Computed properties of Cs4Sb3Br3 (Cm)

Cs4Sb3Br3 was modelled from K4Sb3Br3 (Cm; itself made from K2S3 by substitution) by replacing K by Cs.

Structure relaxed by PBEsol in the program VASP. Relaxed separately: the machine-learned potential PET-OMAD-S.

Computing times, on virtual CPUs of a shared server
Method | k-points | One run
PBEsol (VASP) | 5×5×3 | 4.1 min on 2 CPUs
SCAN (VASP) | 5×5×3 | 4.9 min on 4 CPUs
HSE06 (VASP) | 3×3×2 | 7.6 min on 8 CPUs
PET-OMAD-S | n/a | under 1 s on 1 CPU
One run is the wall time to compute the 10-atom cell from scratch, at fixed geometry with those k-points, plus any analysis of its bands, orbitals and charges, which differs between methods.

A machine-learned potential finds that this structure, once disturbed, distorts and gains at least 104 meV per atom. The density of states is a broadened average over interpolated bands, and can be 20% or more from the value at the Fermi level itself. The formation energy's elemental references include the Br2 molecule.

Monoclinic, Cm (No. 8), with a = 10.110 Å, b = 8.964 Å, c = 10.711 Å, β = 112.8°
Cs 2a (0.9645, 0, 0.4338), 2a (0.3353, 0, 0.7660), 2a (0.6210, 0, 0.5815), 2a (0.1616, 0, 0.1486)
Br 4b (0.2649, 0.208, 0.4600), 2a (0.0049, 0, 0.7873)
Sb 4b (0.2433, 0.346, 0.9754), 2a (0.6150, 0, 0.1305)

At 0 K, PET-OMAD-S finds a vibration that is very soft or unstable.

Property | Method and value
Formation energy (eV/atom) | PBEsol gives −0.996, PET-OMAD-S gives −1.013
Volume per atom (Å³) | PBEsol gives 44.74, PET-OMAD-S gives 44.68
Density of states at E_F (states/eV per atom) | PBEsol gives 0.56

It has no band gap in PBEsol, and the states at the Fermi level are mainly Sb p. Local-orbital PBE in the program SIESTA disagrees on the volume per atom, giving 48.50 Å³.